Relaxed structures: Sr2TiPbO6

In Sr2TiPbO6, every Ti atom was replaced by Zr, Sn or Hf. Each began in the structure of Sr2TiPbO6, and the atoms and the lattice relaxed within its symmetry.

Sr2HfPbO6 (P4/mmm), unstable to distortion according to a learned potential, relaxed in PBE (VASP):
{"group": "P4/mmm", "cell": {"a": 4.21, "c": 8.397}, "sites": [["Hf", "1b", 0, 0, 0.5], ["O", "2e", 0, 0.5, 0.5], ["O", "2f", 0, 0.5, 0], ["O", "2g", 0, 0, 0.2571], ["Pb", "1a", 0, 0, 0], ["Sr", "2h", 0.5, 0.5, 0.2542]]}

Sr2HfPbO6 (P4/mmm), held on the lattice of Sr2TiPbO6, relaxed in PBE (VASP):
{"group": "P4/mmm", "cell": {"a": 4.129, "c": 8.207}, "sites": [["Hf", "1b", 0, 0, 0.5], ["O", "2e", 0, 0.5, 0.5], ["O", "2f", 0, 0.5, 0], ["O", "2g", 0, 0, 0.2559], ["Pb", "1a", 0, 0, 0], ["Sr", "2h", 0.5, 0.5, 0.2532]]}
